Relaxed structures: Sc2InGaO6

In Sc2InGaO6, one In atom in 4 was replaced by Ge or Cd. All runs used one cell of 40 atoms, in which the atoms and the lattice relaxed.

Ge substituting for In in Sc2InGaO6 (R3), 1 in 4, spin-polarized, relaxed in PBEsol (VASP):
{"group": "R3", "cell": {"a": 10.529, "c": 14.129}, "sites": [["Ga", "3a", 0, 0, 0.1489], ["Ga", "9b", 0.0016, 0.5013, 0.1475], ["Ge", "3a", 0, 0, 0.3576], ["In", "9b", 0.1663, 0.3336, 0.6947], ["O", "9b", 0.0205, 0.3384, 0.5781], ["O", "9b", 0.0211, 0.8381, 0.5793], ["O", "9b", 0.0236, 0.6762, 0.0849], ["O", "9b", 0.0249, 0.1759, 0.0852], ["O", "9b", 0.1465, 0.1448, 0.2493], ["O", "9b", 0.157, 0.4815, 0.0824], ["O", "9b", 0.1591, 0.0172, 0.7504], ["O", "9b", 0.1611, 0.6816, 0.5792], ["Sc", "3a", 0, 0, 0.6429], ["Sc", "3a", 0, 0, 0.8567], ["Sc", "9b", 0.167, 0.8327, 0.1899], ["Sc", "9b", 0.1675, 0.8322, 0.9769]]}

Cd substituting for In in Sc2InGaO6 (R3), 1 in 4, spin-polarized, relaxed in PBEsol (VASP):
{"group": "R3", "cell": {"a": 10.554, "c": 14.218}, "sites": [["Cd", "3a", 0, 0, 0.3651], ["Ga", "3a", 0, 0, 0.15], ["Ga", "9b", 0.1675, 0.8324, 0.4824], ["In", "9b", 0.1669, 0.3343, 0.695], ["O", "9b", 0.0204, 0.3386, 0.5802], ["O", "9b", 0.021, 0.8391, 0.5787], ["O", "9b", 0.0246, 0.6742, 0.0839], ["O", "9b", 0.0251, 0.1748, 0.0836], ["O", "9b", 0.1423, 0.4671, 0.0847], ["O", "9b", 0.154, 0.1473, 0.2414], ["O", "9b", 0.1564, 0.0142, 0.7517], ["O", "9b", 0.1614, 0.6823, 0.5794], ["Sc", "3a", 0, 0, 0.6441], ["Sc", "3a", 0, 0, 0.8576], ["Sc", "9b", 0.1665, 0.3343, 0.1896], ["Sc", "9b", 0.1678, 0.8315, 0.9771]]}
